Relaxed structures: CaZrS3

Films of CaZrS3 with (010) faces were cut to different thicknesses. Each has the bulk's composition, and bare surfaces. Indices refer to the conventional cell of the ordered crystal (Pnma). The in-plane lattice was held at the bulk's, and all atoms relaxed.

CaZrS3 (Pnma), relaxed in PBEsol:
{"group": "Pnma", "cell": {"a": 8.162, "b": 3.698, "c": 13.872}, "sites": [["Ca", "4c", 0.1014, 0.25, 0.2013], ["S", "4c", 0.0028, 0.25, 0.3957], ["S", "4c", 0.1583, 0.75, 0.0438], ["S", "4c", 0.175, 0.25, 0.7924], ["Zr", "4c", 0.1962, 0.75, 0.4541]]}

The (010) surface of CaZrS3 (Pnma), 3.7 Å film, relaxed in PBEsol:
20
Lattice="13.872 0 0 0 8.1618 0 0 0 14.8488" pbc="T T F"
S 0.406 0.977 5.827
S 6.53 5.057 5.827
S 7.092 1.035 5.997
S 13.716 5.116 5.997
Zr 13.041 2.798 6.634
Ca 8.663 3.385 6.647
Zr 7.767 6.879 6.634
Ca 12.145 7.466 6.647
S 10.882 1.807 6.697
S 9.926 5.888 6.697
Ca 1.727 0.695 8.202
Zr 6.105 1.282 8.215
S 3.946 2.274 8.152
Ca 5.209 4.776 8.202
Zr 0.831 5.363 8.215
S 2.99 6.355 8.152
S 0.156 3.046 8.851
S 6.78 7.127 8.851
S 7.342 3.104 9.022
S 13.466 7.185 9.022

The (010) surface of CaZrS3 (Pnma), 5.5 Å film, relaxed in PBEsol:
30
Lattice="13.872 0 0 0 8.1618 0 0 0 16.6976" pbc="T T F"
S 8.837 1.035 5.505
S 11.971 5.116 5.505
S 4.829 2.467 6.061
S 2.107 6.548 6.061
Ca 9.628 3.71 6.406
Ca 11.18 7.791 6.406
S 13.622 1.06 6.46
S 7.186 5.141 6.46
Zr 6.648 1.146 6.566
Zr 0.288 5.227 6.566
S 10.655 1.954 8.349
Zr 13.023 2.291 8.349
S 7.587 2.48 8.349
S 1.241 3.739 8.349
Ca 5.25 3.96 8.349
S 10.153 6.034 8.349
Zr 7.785 6.372 8.349
S 13.221 6.561 8.349
S 5.695 7.82 8.349
Ca 1.686 8.041 8.349
Zr 6.648 1.146 10.132
Zr 0.288 5.227 10.132
S 13.622 1.06 10.237
S 7.186 5.141 10.237
Ca 9.628 3.71 10.292
Ca 11.18 7.791 10.292
S 4.829 2.467 10.636
S 2.107 6.548 10.636
S 8.837 1.035 11.193
S 11.971 5.116 11.193

The (010) surface of CaZrS3 (Pnma), 7.4 Å film, relaxed in PBEsol:
40
Lattice="13.872 0 0 0 8.1618 0 0 0 18.5464" pbc="T T F"
S 4.373 2.561 6.228
S 2.563 6.642 6.228
S 8.339 0.393 6.283
S 12.469 4.473 6.283
S 13.568 0.544 6.445
S 7.24 4.625 6.445
Zr 6.603 2.042 7.021
Ca 9.765 3.67 7.026
Zr 0.333 6.122 7.021
Ca 11.043 7.751 7.026
Ca 2.983 0.753 7.704
Ca 3.953 4.834 7.704
Zr 13.227 2.584 7.936
Zr 7.581 6.665 7.936
S 5.638 0.184 8.37
S 1.298 4.265 8.37
S 10.961 1.758 8.541
S 9.847 5.839 8.541
S 7.775 2.761 9.043
S 13.033 6.842 9.043
S 0.839 1.32 9.503
S 6.097 5.401 9.503
S 4.025 2.323 10.005
S 2.911 6.404 10.005
S 12.574 3.897 10.176
S 8.234 7.978 10.176
Zr 6.291 1.497 10.61
Zr 0.645 5.578 10.61
Ca 9.919 3.328 10.843
Ca 10.889 7.409 10.843
Ca 2.829 0.411 11.521
Zr 13.539 2.039 11.525
Ca 4.107 4.492 11.521
Zr 7.269 6.12 11.525
S 6.632 3.537 12.101
S 0.304 7.618 12.101
S 11.309 1.52 12.319
S 1.403 3.688 12.264
S 9.499 5.601 12.319
S 5.533 7.769 12.264
